Relaxed structures: TaSi2

In TaSi2, one Ta atom in 9 was replaced by Mg, Fe or Cu. All runs used one cell of 27 atoms, in which the atoms and the lattice relaxed.

Mg substituting for Ta in TaSi2 (P3212), 1 in 9, relaxed in r2SCAN:
27
Lattice="4.7695 0 6.6165 -2.381 4.1439 6.6138 -2.381 -4.1439 6.6138" pbc="T T T"
Si -1.132 -0.667 4.411
Si 1.138 0.66 4.419
Ta -1.183 2.075 4.41
Si 0.003 -1.269 6.615
Ta 2.395 0.009 6.626
Si 0.003 1.27 6.615
Ta -1.161 -2.09 8.815
Si 1.137 -0.667 8.819
Si -1.133 0.66 8.811
Si 3.633 0.678 8.829
Ta 1.188 2.075 8.819
Si -1.199 3.465 8.866
Ta 1.201 -2.062 11.042
Si -1.177 -0.679 10.977
Si -3.591 0.674 10.988
Si 1.141 0.678 11.017
Ta -1.215 2.054 11.029
Si 1.234 3.471 11.028
Si 2.364 -2.824 13.25
Mg -2.378 -0.002 13.229
Ta 2.38 0.009 13.22
Si 0.029 1.32 13.21
Si 2.355 2.829 13.203
Si 0.039 -1.315 13.257
Si 1.159 -0.673 15.432
Ta 1.192 2.082 15.418
Si -1.166 0.674 15.47

Mg substituting for Ta in TaSi2 (P3212), 1 in 9, relaxed in PBEsol:
27
Lattice="4.7527 0 6.6102 -2.3736 4.1304 6.6083 -2.3736 -4.1304 6.6083" pbc="T T T"
Si -1.135 -0.667 4.408
Si 1.14 0.661 4.415
Ta -1.179 2.069 4.407
Si 0.002 -1.271 6.609
Ta 2.387 0.008 6.62
Si 0.002 1.273 6.609
Ta -1.158 -2.084 8.806
Si 1.139 -0.667 8.81
Si -1.136 0.661 8.803
Si 3.615 0.678 8.82
Ta 1.182 2.069 8.811
Si -1.194 3.451 8.856
Ta 1.195 -2.055 11.031
Si -1.176 -0.68 10.97
Si -3.58 0.674 10.98
Si 1.142 0.678 11.008
Ta -1.212 2.046 11.02
Si 1.225 3.457 11.019
Si 2.356 -2.802 13.236
Si 0.035 -1.324 13.243
Mg -2.372 0 13.217
Ta 2.369 0.008 13.209
Si 0.027 1.328 13.2
Si 2.348 2.807 13.193
Si 1.158 -0.674 15.418
Ta 1.188 2.075 15.405
Si -1.164 0.674 15.455

Mg substituting for Ta in TaSi2 (P3212), 1 in 9, relaxed in r2SCAN+rVV10:
27
Lattice="4.7599 0 6.6081 -2.3763 4.1355 6.6055 -2.3763 -4.1355 6.6055" pbc="T T T"
Si -1.13 -0.665 4.405
Si 1.137 0.658 4.413
Ta -1.181 2.07 4.405
Si 0.002 -1.268 6.606
Ta 2.39 0.008 6.618
Si 0.002 1.269 6.606
Ta -1.159 -2.085 8.804
Si 1.135 -0.665 8.808
Si -1.132 0.658 8.8
Si 3.625 0.677 8.818
Ta 1.186 2.07 8.808
Si -1.196 3.458 8.853
Ta 1.199 -2.058 11.028
Si -1.176 -0.678 10.965
Si -3.583 0.673 10.975
Si 1.139 0.677 11.003
Ta -1.212 2.05 11.014
Si 1.231 3.463 11.014
Si 2.361 -2.818 13.233
Si 0.037 -1.313 13.24
Mg -2.374 -0.001 13.212
Ta 2.375 0.008 13.203
Si 0.027 1.318 13.194
Si 2.352 2.822 13.187
Si 1.157 -0.672 15.412
Si -1.165 0.673 15.448
Ta 1.19 2.077 15.398

Fe substituting for Ta in TaSi2 (P3212), 1 in 9, relaxed in r2SCAN:
27
Lattice="4.7074 0 6.5451 -2.3516 4.1208 6.5436 -2.3516 -4.1208 6.5436" pbc="T T T"
Si -1.12 -0.674 4.36
Si 1.125 0.659 4.371
Ta -1.183 2.058 4.353
Si 0.001 -1.292 6.544
Si 0.001 1.297 6.544
Si -2.314 2.824 6.531
Si -2.298 -2.826 6.56
Ta 2.374 0.003 6.551
Ta -1.173 -2.058 8.74
Si 1.122 -0.674 8.729
Si -1.122 0.659 8.718
Si 3.6 0.659 8.728
Ta 1.186 2.058 8.735
Si -1.163 3.488 8.674
Ta 1.184 -2.066 10.945
Si -3.519 0.639 10.942
Si 1.11 0.659 10.905
Ta -1.176 2.063 10.892
Si 1.24 3.47 10.91
Si -1.185 -0.633 10.958
Si -0.035 -1.296 13.101
Fe -2.35 0.006 13.088
Ta 2.337 0.003 13.083
Si -0.051 1.295 13.072
Si -1.182 0.639 15.233
Ta 1.175 2.055 15.232
Si 1.119 -0.651 15.267

Fe substituting for Ta in TaSi2 (P3212), 1 in 9, relaxed in PBEsol:
27
Lattice="4.695 0 6.5409 -2.3459 4.1062 6.5397 -2.3459 -4.1062 6.5397" pbc="T T T"
Ta -1.181 2.052 4.349
Si -1.121 -0.674 4.357
Si 1.127 0.659 4.368
Si 0.001 -1.302 6.54
Ta 2.366 0.001 6.547
Si 0.001 1.305 6.54
Si -2.312 2.803 6.526
Si -2.296 -2.806 6.557
Ta -1.173 -2.05 8.738
Si 1.123 -0.674 8.723
Si -1.125 0.659 8.712
Si 3.583 0.66 8.722
Ta 1.184 2.052 8.731
Si -1.16 3.472 8.665
Ta 1.18 -2.059 10.937
Si -3.51 0.641 10.939
Si 1.114 0.66 10.899
Ta -1.171 2.056 10.882
Si 1.231 3.456 10.902
Si -1.184 -0.634 10.955
Si -0.032 -1.303 13.093
Fe -2.345 0.008 13.08
Ta 2.331 0.001 13.074
Si -0.048 1.3 13.063
Si -1.18 0.641 15.22
Ta 1.171 2.047 15.224
Si 1.12 -0.651 15.258

Fe substituting for Ta in TaSi2 (P3212), 1 in 9, relaxed in r2SCAN+rVV10:
27
Lattice="4.6983 0 6.5378 -2.347 4.1119 6.5363 -2.347 -4.1119 6.5363" pbc="T T T"
Ta -1.181 2.054 4.348
Si -1.118 -0.673 4.355
Si 1.123 0.658 4.366
Si 0.001 -1.291 6.537
Ta 2.369 0.003 6.543
Si 0.001 1.297 6.537
Si -2.309 2.818 6.523
Si -2.293 -2.819 6.553
Ta -1.171 -2.053 8.73
Si 1.121 -0.673 8.719
Si -1.12 0.658 8.708
Si 3.593 0.657 8.718
Ta 1.184 2.054 8.725
Si -1.161 3.48 8.664
Ta 1.181 -2.062 10.933
Si -1.183 -0.632 10.946
Si -3.512 0.638 10.93
Si 1.108 0.657 10.893
Ta -1.173 2.059 10.88
Si 1.237 3.462 10.898
Si -0.035 -1.294 13.087
Fe -2.346 0.006 13.073
Ta 2.332 0.003 13.068
Si -0.051 1.292 13.057
Si 1.117 -0.65 15.25
Si -1.18 0.638 15.216
Ta 1.173 2.05 15.215

Cu substituting for Ta in TaSi2 (P3212), 1 in 9, relaxed in r2SCAN:
27
Lattice="4.7118 0 6.5769 -2.3756 4.1539 6.591 -2.3756 -4.1539 6.591" pbc="T T T"
Si -1.133 -0.646 4.389
Si 1.124 0.688 4.4
Ta -1.197 2.094 4.383
Si -2.339 -2.814 6.619
Si -0.013 -1.325 6.586
Ta 2.376 0.03 6.596
Si -0.013 1.202 6.586
Ta -1.182 -2.04 8.817
Si 1.106 -0.646 8.784
Si -1.15 0.688 8.772
Si 3.595 0.7 8.781
Ta 1.171 2.094 8.789
Si -1.18 3.545 8.78
Ta -1.22 2.113 10.946
Ta 1.174 -2.048 10.999
Si -1.221 -0.609 10.984
Si -3.521 0.695 11.027
Si 1.091 0.7 10.968
Si 1.221 3.527 10.969
Si -0.063 1.34 13.144
Si 2.308 2.826 13.142
Si 0.001 -1.327 13.198
Cu -2.389 -0.528 13.177
Ta 2.309 0.03 13.153
Si -1.256 0.695 15.327
Ta 1.136 2.106 15.341
Si 1.089 -0.627 15.372

Cu substituting for Ta in TaSi2 (P3212), 1 in 9, relaxed in PBEsol:
27
Lattice="4.6932 0 6.573 -2.3698 4.1345 6.5897 -2.3698 -4.1345 6.5897" pbc="T T T"
Si -1.137 -0.649 4.389
Si 1.123 0.688 4.399
Ta -1.193 2.085 4.384
Si -2.336 -2.798 6.617
Si -0.015 -1.328 6.584
Ta 2.365 0.025 6.592
Si -0.015 1.215 6.584
Ta -1.182 -2.035 8.811
Si 1.106 -0.649 8.779
Si -1.154 0.688 8.769
Si 3.571 0.699 8.777
Ta 1.162 2.085 8.784
Si -1.183 3.519 8.778
Ta -1.219 2.099 10.947
Ta 1.166 -2.041 10.996
Si -1.218 -0.616 10.98
Si -3.516 0.691 11.022
Si 1.091 0.699 10.964
Si 1.207 3.504 10.966
Ta 2.298 0.025 13.149
Si -0.065 1.337 13.141
Si 2.3 2.801 13.139
Si -0.007 -1.334 13.191
Cu -2.385 -0.457 13.174
Si -1.254 0.691 15.325
Ta 1.126 2.093 15.335
Si 1.085 -0.631 15.365

Cu substituting for Ta in TaSi2 (P3212), 1 in 9, relaxed in r2SCAN+rVV10:
27
Lattice="4.7012 0 6.5683 -2.3715 4.1442 6.5833 -2.3715 -4.1442 6.5833" pbc="T T T"
Si -1.132 -0.646 4.384
Si 1.122 0.687 4.395
Ta -1.195 2.089 4.379
Si -2.334 -2.809 6.611
Si -0.014 -1.323 6.578
Ta 2.37 0.028 6.588
Si -0.014 1.204 6.578
Ta -1.181 -2.036 8.806
Si 1.104 -0.646 8.773
Si -1.149 0.687 8.761
Si 3.585 0.698 8.77
Ta 1.167 2.089 8.778
Si -1.18 3.535 8.769
Ta -1.218 2.108 10.934
Ta 1.17 -2.044 10.986
Si -1.219 -0.609 10.971
Si -3.516 0.692 11.015
Si 1.088 0.698 10.955
Si 1.216 3.518 10.955
Ta 2.303 0.028 13.137
Si -0.066 1.335 13.129
Si 2.303 2.818 13.127
Si -0.001 -1.326 13.182
Cu -2.385 -0.509 13.162
Si -1.255 0.692 15.308
Ta 1.132 2.1 15.323
Si 1.086 -0.627 15.353
